Crystal record: BaNi2AsP (Cmmm)

BaNi2AsP was modelled from BaNi2P2 (I4/mmm) by making a 1 + 1 superlattice of P and As (110) planes (on the ordered crystal's own axes).

Method
PBE: plane-wave DFT (VASP), gave the structure
MACE-MPA-0: machine-learned potential, relaxed for itself

Computing times, on virtual CPUs of a shared server
Method | k-points | One run
PBE (VASP) | 6×6×6 | not given
r2SCAN (GPAW) | 6×6×6 | 19 min on 8 CPUs
MACE-MPA-0 | n/a | under 1 s on 1 CPU
One run is the wall time to compute the 10-atom cell from scratch, at fixed geometry with those k-points, plus any analysis of its bands, orbitals and charges, which differs between methods.

The density of states is a broadened average over interpolated bands, and can be 20% or more from the value at the Fermi level itself. The properties listed below are for a state with no moment on Ni. The formation energy's elemental references include orthorhombic P.

Properties
Method | Formation energy (eV/atom) | Volume per atom (Å³) | Bulk modulus (GPa) | Density of states within 0.4 eV of E_F (states/eV per atom)
PBE | −0.729 | 19.72 | n/a | 0.69
MACE-MPA-0 | −0.732 | 19.45 | 64 | n/a

It has no band gap in PBE.

Stability
At 0 K, MACE-MPA-0 finds no imaginary vibration in a supercell of 80 atoms.

Structure
The crystal is orthorhombic (Cmmm). Its primitive cell in JSON:
{"lattice_angstrom": [[-2.3988, 5.1387, 0.0], [0.0, 0.0, 5.9277], [6.5144, -0.0883, 0.0]], "species": ["As", "As", "P", "P", "Ni", "Ni", "Ni", "Ni", "Ba", "Ba"], "fractional": [[0.6617, 0.0, 0.3234], [0.3383, 0.0, 0.6766], [0.1577, 0.5, 0.3154], [0.8423, 0.5, 0.6846], [0.0, 0.2751, 0.5], [0.5, 0.7249, 0.5], [0.5, 0.2751, 0.5], [0.0, 0.7249, 0.5], [0.0, 0.0, 0.0], [0.5, 0.5, 0.0]]}